Relaxed structures: InBPSb

In InBPSb, a fraction x of the In atoms was replaced by Al. Every composition used one cell of 12 atoms with 3 of these sites, and the atoms and the lattice relaxed.

InBPSb (P3m1), relaxed in HSE06 (VASP):
{"group": "P3m1", "cell": {"a": 3.886, "c": 6.609}, "sites": [["B", "1b", "1/3", "2/3", 0.4869], ["In", "1c", "2/3", "1/3", 0.0251], ["P", "1b", "1/3", "2/3", 0.1875], ["Sb", "1c", "2/3", "1/3", 0.6005]]}

InBPSb (P3m1), relaxed in PBEsol+D3(BJ) (GPAW):
{"group": "P3m1", "cell": {"a": 3.827, "c": 6.537}, "sites": [["B", "1b", "1/3", "2/3", 0.4886], ["In", "1c", "2/3", "1/3", 0.0223], ["P", "1b", "1/3", "2/3", 0.1881], ["Sb", "1c", "2/3", "1/3", 0.601]]}

InBPSb (P3m1), relaxed in r2SCAN+D3(BJ) (GPAW):
{"group": "P3m1", "cell": {"a": 3.874, "c": 6.596}, "sites": [["B", "1b", "1/3", "2/3", 0.5128], ["In", "1c", "2/3", "1/3", 0.9759], ["P", "1b", "1/3", "2/3", 0.8127], ["Sb", "1c", "2/3", "1/3", 0.3986]]}

InBPSb (P3m1), relaxed in HSE03 (VASP):
{"group": "P3m1", "cell": {"a": 3.893, "c": 6.616}, "sites": [["B", "1c", "2/3", "1/3", 0.4867], ["In", "1b", "1/3", "2/3", 0.0253], ["P", "1c", "2/3", "1/3", 0.1876], ["Sb", "1b", "1/3", "2/3", 0.6004]]}

InBPSb (P3m1), relaxed in PBEsol+D3 (SIESTA):
{"group": "P3m1", "cell": {"a": 3.875, "c": 6.598}, "sites": [["B", "1b", "1/3", "2/3", 0.5119], ["In", "1c", "2/3", "1/3", 0.9767], ["P", "1b", "1/3", "2/3", 0.8131], ["Sb", "1c", "2/3", "1/3", 0.3983]]}

AlIn2B3P3Sb3 (P31m), relaxed in PBEsol (VASP):
{"group": "P31m", "cell": {"a": 6.636, "c": 6.513}, "sites": [["Al", "1a", 0, 0, 0.0381], ["B", "3c", 0, 0.6705, 0.4864], ["In", "2b", "1/3", "2/3", 0.022], ["P", "3c", 0, 0.6816, 0.1826], ["Sb", "1a", 0, 0, 0.6184], ["Sb", "2b", "1/3", "2/3", 0.5962]]}

AlIn2B3P3Sb3 (P31m), relaxed in r2SCAN (VASP):
{"group": "P31m", "cell": {"a": 6.675, "c": 6.537}, "sites": [["Al", "1a", 0, 0, 0.0404], ["B", "3c", 0, 0.6709, 0.4853], ["In", "2b", "1/3", "2/3", 0.0229], ["P", "3c", 0, 0.6822, 0.1816], ["Sb", "1a", 0, 0, 0.6198], ["Sb", "2b", "1/3", "2/3", 0.5966]]}

AlIn2B3P3Sb3 (P31m), relaxed in PBEsol+D3(BJ) (GPAW):
{"group": "P31m", "cell": {"a": 6.555, "c": 6.455}, "sites": [["Al", "1a", 0, 0, 0.0356], ["B", "3c", 0, 0.6704, 0.4878], ["In", "2b", "1/3", "2/3", 0.0202], ["P", "3c", 0, 0.6814, 0.183], ["Sb", "1a", 0, 0, 0.6188], ["Sb", "2b", "1/3", "2/3", 0.5965]]}

AlIn2B3P3Sb3 (P31m), relaxed in BEEF-vdW (VASP):
{"group": "P31m", "cell": {"a": 6.733, "c": 6.599}, "sites": [["Al", "1a", 0, 0, 0.0417], ["B", "3c", 0, 0.6714, 0.4846], ["In", "2b", "1/3", "2/3", 0.0231], ["P", "3c", 0, 0.6832, 0.1829], ["Sb", "1a", 0, 0, 0.6197], ["Sb", "2b", "1/3", "2/3", 0.5948]]}

AlIn2B3P3Sb3 (P31m), relaxed in r2SCAN+D3(BJ) (GPAW):
{"group": "P31m", "cell": {"a": 6.629, "c": 6.507}, "sites": [["Al", "1a", 0, 0, 0.0387], ["B", "3c", 0, 0.6707, 0.4866], ["In", "2b", "1/3", "2/3", 0.0215], ["P", "3c", 0, 0.6818, 0.1818], ["Sb", "1a", 0, 0, 0.6198], ["Sb", "2b", "1/3", "2/3", 0.5967]]}

AlIn2B3P3Sb3 (P31m), relaxed in HSE03 (VASP):
{"group": "P31m", "cell": {"a": 6.658, "c": 6.524}, "sites": [["Al", "1a", 0, 0, 0.0396], ["B", "3c", 0, 0.6707, 0.4861], ["In", "2b", "1/3", "2/3", 0.0227], ["P", "3c", 0, 0.682, 0.1822], ["Sb", "1a", 0, 0, 0.6183], ["Sb", "2b", "1/3", "2/3", 0.5959]]}

AlIn2B3P3Sb3 (P31m), relaxed in PBEsol+D3 (SIESTA):
{"group": "P31m", "cell": {"a": 6.632, "c": 6.51}, "sites": [["Al", "1a", 0, 0, 0.9642], ["B", "3c", 0, 0.3295, 0.5127], ["In", "2b", "1/3", "2/3", 0.9783], ["P", "3c", 0, 0.3179, 0.8183], ["Sb", "1a", 0, 0, 0.3806], ["Sb", "2b", "1/3", "2/3", 0.4028]]}

Al2InB3P3Sb3 (P31m), relaxed in PBEsol (VASP):
{"group": "P31m", "cell": {"a": 6.564, "c": 6.428}, "sites": [["Al", "2b", "1/3", "2/3", 0.0352], ["B", "3c", 0, 0.6627, 0.4857], ["In", "1a", 0, 0, 0.0203], ["P", "3c", 0, 0.6509, 0.1773], ["Sb", "1a", 0, 0, 0.5917], ["Sb", "2b", "1/3", "2/3", 0.6143]]}

Al2InB3P3Sb3 (P31m), relaxed in r2SCAN (VASP):
{"group": "P31m", "cell": {"a": 6.597, "c": 6.445}, "sites": [["Al", "2b", "1/3", "2/3", 0.9631], ["B", "3c", 0, 0.3376, 0.5152], ["In", "1a", 0, 0, 0.9791], ["P", "3c", 0, 0.3498, 0.824], ["Sb", "1a", 0, 0, 0.4081], ["Sb", "2b", "1/3", "2/3", 0.3845]]}

Al2InB3P3Sb3 (P31m), relaxed in BEEF-vdW (VASP):
{"group": "P31m", "cell": {"a": 6.647, "c": 6.494}, "sites": [["Al", "2b", "1/3", "2/3", 0.0379], ["B", "3c", 0, 0.6619, 0.4842], ["In", "1a", 0, 0, 0.021], ["P", "3c", 0, 0.649, 0.1768], ["Sb", "1a", 0, 0, 0.5898], ["Sb", "2b", "1/3", "2/3", 0.6152]]}

Al2InB3P3Sb3 (P31m), relaxed in PBEsol+D3 (SIESTA):
{"group": "P31m", "cell": {"a": 6.56, "c": 6.422}, "sites": [["Al", "2b", "1/3", "2/3", 0.0335], ["B", "3c", 0, 0.6627, 0.4867], ["In", "1a", 0, 0, 0.0208], ["P", "3c", 0, 0.6504, 0.1763], ["Sb", "1a", 0, 0, 0.5929], ["Sb", "2b", "1/3", "2/3", 0.6152]]}

AlBPSb (P3m1), relaxed in HSE06 (VASP):
{"group": "P3m1", "cell": {"a": 3.754, "c": 6.336}, "sites": [["Al", "1c", "2/3", "1/3", 0.9666], ["B", "1b", "1/3", "2/3", 0.5146], ["P", "1b", "1/3", "2/3", 0.8288], ["Sb", "1c", "2/3", "1/3", 0.3899]]}

AlBPSb (P3m1), relaxed in BEEF-vdW (VASP):
{"group": "P3m1", "cell": {"a": 3.792, "c": 6.393}, "sites": [["Al", "1c", "2/3", "1/3", 0.0349], ["B", "1b", "1/3", "2/3", 0.4838], ["P", "1b", "1/3", "2/3", 0.1707], ["Sb", "1c", "2/3", "1/3", 0.6106]]}

AlBPSb (P3m1), relaxed in PBEsol+D3 (SIESTA):
{"group": "P3m1", "cell": {"a": 3.75, "c": 6.335}, "sites": [["Al", "1c", "2/3", "1/3", 0.9681], ["B", "1b", "1/3", "2/3", 0.514], ["P", "1b", "1/3", "2/3", 0.8291], ["Sb", "1c", "2/3", "1/3", 0.3888]]}
